Monoclinic InGa2Al3As4Sb2 from first principles

InGa2Al3As4Sb2 was modelled from In3Al3As4Sb2 (Cm; itself made from AlAs by substitution) by replacing 66.7% of the In by Ga in an ordered pattern.

The geometry is from r2SCAN (our DFT code, 500 eV cutoff) under symmetry constraints. Single-point runs followed with the hybrid HSE06 (VASP). Values from PBEsol (our DFT code) follow a separate relaxation.

Computing times, on virtual CPUs of a shared AMD EPYC server
Method | k-points | One run
r2SCAN (our DFT code) | 6×6×3 | 2.5 min on 1 CPU
PBEsol (our DFT code) | 6×6×3 | 74 s on 1 CPU
HSE06 (VASP) | 4×4×2 | not given
One run is the wall time to compute the 12-atom cell from scratch, at fixed geometry with those k-points, plus any analysis of its bands, orbitals and charges, which differs between methods.

Spin-orbit coupling is left out of the properties listed below, though the crystal holds Sb.

The crystal is monoclinic (Cm). Its primitive cell in extended XYZ format, in Å:
12
Lattice="0 -4.1667 0 -7.7511 2.0833 0.0126 2.7132 0 -9.5797" pbc="T T T"
Al -4.087 0 -0.473
Al -2.119 0 -4.297
Al -6.001 -2.083 -3.585
As -0.125 -2.083 -9.442
As -3.655 0 -9.073
As -0.443 0 -2.449
As -1.936 -2.083 -5.654
Ga -0.596 -2.083 -1.038
Ga 0.128 -2.083 -6.997
In -3.838 -2.083 -7.485
Sb -4.488 0 -3.07
Sb 1.451 0 -6.222

Property | Method and value
Band gap (eV) | r2SCAN gives 0.52, HSE06 gives 0.83, PBEsol gives 0.11
Formation energy (eV/atom) | r2SCAN gives −0.388, PBEsol gives −0.230
Volume per atom (Å³) | r2SCAN gives 25.77, PBEsol gives 25.57
Bulk modulus (GPa) | PBEsol gives 61

In r2SCAN the gap is direct; the valence edge is mainly Sb p and As p.

At 0 K, r2SCAN finds no imaginary vibration at the zone centre.